Relaxed structures: SnPb3O4

In SnPb3O4, one Sn atom in 4 was replaced by Cu or Sb. All runs used one cell of 32 atoms, in which the atoms and the lattice relaxed.

Cu substituting for Sn in SnPb3O4 (I4mm), 1 in 4, spin-polarized, relaxed in rVV10:
{"group": "I4mm", "cell": {"a": 8.043, "c": 19.869}, "sites": [["Cu", "2a", 0, 0, 0.7318], ["O", "8d", 0, 0.2427, 0.7461], ["O", "8d", 0, 0.2442, 0.2456], ["O", "8d", 0, 0.2549, 0.4981], ["O", "8d", 0, 0.256, 0.9992], ["Pb", "2a", 0, 0, 0.4377], ["Pb", "2a", 0, 0, 0.9393], ["Pb", "4b", 0, 0.5, 0.1861], ["Pb", "8c", 0.2495, 0.2495, 0.5616], ["Pb", "8c", 0.2495, 0.2495, 0.3087], ["Sn", "2a", 0, 0, 0.192], ["Sn", "4b", 0, 0.5, 0.4448]]}

Sb substituting for Sn in SnPb3O4 (I4mm), 1 in 4, relaxed in rVV10:
{"group": "I4mm", "cell": {"a": 8.045, "c": 19.693}, "sites": [["O", "8d", 0, 0.2363, 0.7465], ["O", "8d", 0, 0.2473, 0.2491], ["O", "8d", 0, 0.2556, 0.4982], ["O", "8d", 0, 0.2557, 0.9983], ["Pb", "2a", 0, 0, 0.4376], ["Pb", "2a", 0, 0, 0.9369], ["Pb", "4b", 0, 0.5, 0.186], ["Pb", "8c", 0.2481, 0.2481, 0.3139], ["Pb", "8c", 0.2493, 0.2493, 0.0621], ["Sb", "2a", 0, 0, 0.699], ["Sn", "2a", 0, 0, 0.1943], ["Sn", "4b", 0, 0.5, 0.444]]}
